Relaxed structures: In2PAs

One point defect at a time was put into In2PAs: P vacancy; As vacancy. The perfect cell has 28 atoms. Its lattice was held, and the atoms relaxed.

A neutral P vacancy in In2PAs (R3m), 28-atom cell, relaxed in PBEsol (GPAW):
{"group": "R3", "cell": {"a": 11.171, "c": 20.698}, "sites": [["As", "3a", 0, 0, 0.7653], ["As", "9b", 0.0449, 0.811, 0.4299], ["As", "9b", 0.1577, 0.4473, 0.7728], ["In", "3a", 0, 0, 0.183], ["In", "3a", 0, 0, 0.6388], ["In", "9b", 0.0474, 0.8121, 0.3014], ["In", "9b", 0.0509, 0.8097, 0.808], ["In", "9b", 0.1371, 0.4258, 0.1433], ["In", "9b", 0.1463, 0.4336, 0.6435], ["P", "9b", 0.0468, 0.8097, 0.9321], ["P", "9b", 0.1381, 0.428, 0.2673]]}

A neutral As vacancy in In2PAs (R3m), 28-atom cell, relaxed in PBEsol (GPAW):
{"group": "R3", "cell": {"a": 11.171, "c": 20.698}, "sites": [["As", "9b", 0.0586, 0.8064, 0.8642], ["As", "9b", 0.1465, 0.4164, 0.1999], ["In", "3a", 0, 0, 0.0504], ["In", "3a", 0, 0, 0.5754], ["In", "9b", 0.0355, 0.8463, 0.2394], ["In", "9b", 0.0443, 0.8057, 0.7365], ["In", "9b", 0.146, 0.4309, 0.0731], ["In", "9b", 0.1463, 0.423, 0.5709], ["P", "3a", 0, 0, 0.6987], ["P", "9b", 0.0479, 0.8137, 0.363], ["P", "9b", 0.1393, 0.4245, 0.6963]]}
